Relaxed structures: Bi2Se2Te

Biaxial strain was applied to Bi2Se2Te in the (0001) plane. Positive strain is tensile. The atoms and the rest of the lattice relaxed, so that the only stress is the imposed one.

Bi2Se2Te (R-3m), relaxed in SCAN+rVV10 (VASP):
{"group": "R-3m", "cell": {"a": 4.23, "c": 29.59}, "sites": [["Bi", "6c", 0, 0, 0.4046], ["Se", "6c", 0, 0, 0.2107], ["Te", "3a", 0, 0, 0]]}

Bi2Se2Te (R-3m), -1.5% biaxial strain in the (0001) plane, relaxed in r2SCAN+D3(BJ) (our DFT code):
{"group": "R-3m", "cell": {"a": 4.169, "c": 30.313}, "sites": [["Bi", "6c", 0, 0, 0.404], ["Se", "6c", 0, 0, 0.2121], ["Te", "3a", 0, 0, 0]]}

Bi2Se2Te (R-3m), -1.5% biaxial strain in the (0001) plane, relaxed in rVV10 (our DFT code):
{"group": "R-3m", "cell": {"a": 4.262, "c": 29.989}, "sites": [["Bi", "6c", 0, 0, 0.4058], ["Se", "6c", 0, 0, 0.2085], ["Te", "3a", 0, 0, 0]]}

Bi2Se2Te (R-3m), -1.5% biaxial strain in the (0001) plane, relaxed in LDA (VASP):
{"group": "R-3m", "cell": {"a": 4.14, "c": 28.932}, "sites": [["Bi", "6c", 0, 0, 0.4063], ["Se", "6c", 0, 0, 0.2065], ["Te", "3a", 0, 0, 0]]}

Bi2Se2Te (R-3m), -1.5% biaxial strain in the (0001) plane, relaxed in SCAN+rVV10 (VASP):
{"group": "R-3m", "cell": {"a": 4.167, "c": 30.062}, "sites": [["Bi", "6c", 0, 0, 0.4043], ["Se", "6c", 0, 0, 0.2107], ["Te", "3a", 0, 0, 0]]}

Bi2Se2Te (R-3m), -1.5% biaxial strain in the (0001) plane, relaxed in HSE06+D3(BJ) (our DFT code):
{"group": "R-3m", "cell": {"a": 4.11, "c": 29.212}, "sites": [["Bi", "6c", 0, 0, 0.4056], ["Se", "6c", 0, 0, 0.2087], ["Te", "3a", 0, 0, 0]]}

Bi2Se2Te (R-3m), -0.75% biaxial strain in the (0001) plane, relaxed in r2SCAN+D3(BJ) (our DFT code):
{"group": "R-3m", "cell": {"a": 4.201, "c": 30.064}, "sites": [["Bi", "6c", 0, 0, 0.4041], ["Se", "6c", 0, 0, 0.212], ["Te", "3a", 0, 0, 0]]}

Bi2Se2Te (R-3m), -0.75% biaxial strain in the (0001) plane, relaxed in rVV10 (our DFT code):
{"group": "R-3m", "cell": {"a": 4.295, "c": 29.738}, "sites": [["Bi", "6c", 0, 0, 0.406], ["Se", "6c", 0, 0, 0.2085], ["Te", "3a", 0, 0, 0]]}

Bi2Se2Te (R-3m), -0.75% biaxial strain in the (0001) plane, relaxed in LDA (VASP):
{"group": "R-3m", "cell": {"a": 4.172, "c": 28.696}, "sites": [["Bi", "6c", 0, 0, 0.4065], ["Se", "6c", 0, 0, 0.2064], ["Te", "3a", 0, 0, 0]]}

Bi2Se2Te (R-3m), -0.75% biaxial strain in the (0001) plane, relaxed in SCAN+rVV10 (VASP):
{"group": "R-3m", "cell": {"a": 4.199, "c": 29.842}, "sites": [["Bi", "6c", 0, 0, 0.4044], ["Se", "6c", 0, 0, 0.2107], ["Te", "3a", 0, 0, 0]]}

Bi2Se2Te (R-3m), -0.75% biaxial strain in the (0001) plane, relaxed in HSE06+D3(BJ) (our DFT code):
{"group": "R-3m", "cell": {"a": 4.142, "c": 28.98}, "sites": [["Bi", "6c", 0, 0, 0.4057], ["Se", "6c", 0, 0, 0.2087], ["Te", "3a", 0, 0, 0]]}

Bi2Se2Te (R-3m), +0.75% biaxial strain in the (0001) plane, relaxed in r2SCAN+D3(BJ) (our DFT code):
{"group": "R-3m", "cell": {"a": 4.264, "c": 29.559}, "sites": [["Bi", "6c", 0, 0, 0.4045], ["Se", "6c", 0, 0, 0.2119], ["Te", "3a", 0, 0, 0]]}

Bi2Se2Te (R-3m), +0.75% biaxial strain in the (0001) plane, relaxed in rVV10 (our DFT code):
{"group": "R-3m", "cell": {"a": 4.36, "c": 29.235}, "sites": [["Bi", "6c", 0, 0, 0.4064], ["Se", "6c", 0, 0, 0.2083], ["Te", "3a", 0, 0, 0]]}

Bi2Se2Te (R-3m), +0.75% biaxial strain in the (0001) plane, relaxed in LDA (VASP):
{"group": "R-3m", "cell": {"a": 4.235, "c": 28.214}, "sites": [["Bi", "6c", 0, 0, 0.4068], ["Se", "6c", 0, 0, 0.2064], ["Te", "3a", 0, 0, 0]]}

Bi2Se2Te (R-3m), +0.75% biaxial strain in the (0001) plane, relaxed in SCAN+rVV10 (VASP):
{"group": "R-3m", "cell": {"a": 4.262, "c": 29.288}, "sites": [["Bi", "6c", 0, 0, 0.4049], ["Se", "6c", 0, 0, 0.2104], ["Te", "3a", 0, 0, 0]]}

Bi2Se2Te (R-3m), +0.75% biaxial strain in the (0001) plane, relaxed in HSE06+D3(BJ) (our DFT code):
{"group": "R-3m", "cell": {"a": 4.204, "c": 28.512}, "sites": [["Bi", "6c", 0, 0, 0.4061], ["Se", "6c", 0, 0, 0.2087], ["Te", "3a", 0, 0, 0]]}

Bi2Se2Te (R-3m), +1.5% biaxial strain in the (0001) plane, relaxed in r2SCAN+D3(BJ) (our DFT code):
{"group": "R-3m", "cell": {"a": 4.296, "c": 29.3}, "sites": [["Bi", "6c", 0, 0, 0.4048], ["Se", "6c", 0, 0, 0.2118], ["Te", "3a", 0, 0, 0]]}

Bi2Se2Te (R-3m), +1.5% biaxial strain in the (0001) plane, relaxed in rVV10 (our DFT code):
{"group": "R-3m", "cell": {"a": 4.392, "c": 28.983}, "sites": [["Bi", "6c", 0, 0, 0.4066], ["Se", "6c", 0, 0, 0.2083], ["Te", "3a", 0, 0, 0]]}

Bi2Se2Te (R-3m), +1.5% biaxial strain in the (0001) plane, relaxed in LDA (VASP):
{"group": "R-3m", "cell": {"a": 4.266, "c": 27.971}, "sites": [["Bi", "6c", 0, 0, 0.407], ["Se", "6c", 0, 0, 0.2064], ["Te", "3a", 0, 0, 0]]}

Bi2Se2Te (R-3m), +1.5% biaxial strain in the (0001) plane, relaxed in SCAN+rVV10 (VASP):
{"group": "R-3m", "cell": {"a": 4.294, "c": 28.998}, "sites": [["Bi", "6c", 0, 0, 0.4052], ["Se", "6c", 0, 0, 0.2101], ["Te", "3a", 0, 0, 0]]}

Bi2Se2Te (R-3m), +1.5% biaxial strain in the (0001) plane, relaxed in HSE06+D3(BJ) (our DFT code):
{"group": "R-3m", "cell": {"a": 4.235, "c": 28.274}, "sites": [["Bi", "6c", 0, 0, 0.4062], ["Se", "6c", 0, 0, 0.2087], ["Te", "3a", 0, 0, 0]]}

Bi2Se2Te (R-3m), +1.5% biaxial strain in the (0001) plane, other dimensions held, relaxed in r2SCAN+D3(BJ) (our DFT code):
{"group": "R-3m", "cell": {"a": 4.296, "c": 29.811}, "sites": [["Bi", "6c", 0, 0, 0.4039], ["Se", "6c", 0, 0, 0.2133], ["Te", "3a", 0, 0, 0]]}

Bi2Se2Te (R-3m), +1.5% biaxial strain in the (0001) plane, other dimensions held, relaxed in rVV10 (our DFT code):
{"group": "R-3m", "cell": {"a": 4.392, "c": 29.484}, "sites": [["Bi", "6c", 0, 0, 0.406], ["Se", "6c", 0, 0, 0.2095], ["Te", "3a", 0, 0, 0]]}

Bi2Se2Te (R-3m), +1.5% biaxial strain in the (0001) plane, other dimensions held, relaxed in LDA (VASP):
{"group": "R-3m", "cell": {"a": 4.266, "c": 28.455}, "sites": [["Bi", "6c", 0, 0, 0.4063], ["Se", "6c", 0, 0, 0.2077], ["Te", "3a", 0, 0, 0]]}

Bi2Se2Te (R-3m), +1.5% biaxial strain in the (0001) plane, other dimensions held, relaxed in SCAN+rVV10 (VASP):
{"group": "R-3m", "cell": {"a": 4.294, "c": 29.594}, "sites": [["Bi", "6c", 0, 0, 0.4042], ["Se", "6c", 0, 0, 0.212], ["Te", "3a", 0, 0, 0]]}

Bi2Se2Te (R-3m), +1.5% biaxial strain in the (0001) plane, other dimensions held, relaxed in HSE06+D3(BJ) (our DFT code):
{"group": "R-3m", "cell": {"a": 4.235, "c": 28.753}, "sites": [["Bi", "6c", 0, 0, 0.4055], ["Se", "6c", 0, 0, 0.21], ["Te", "3a", 0, 0, 0]]}
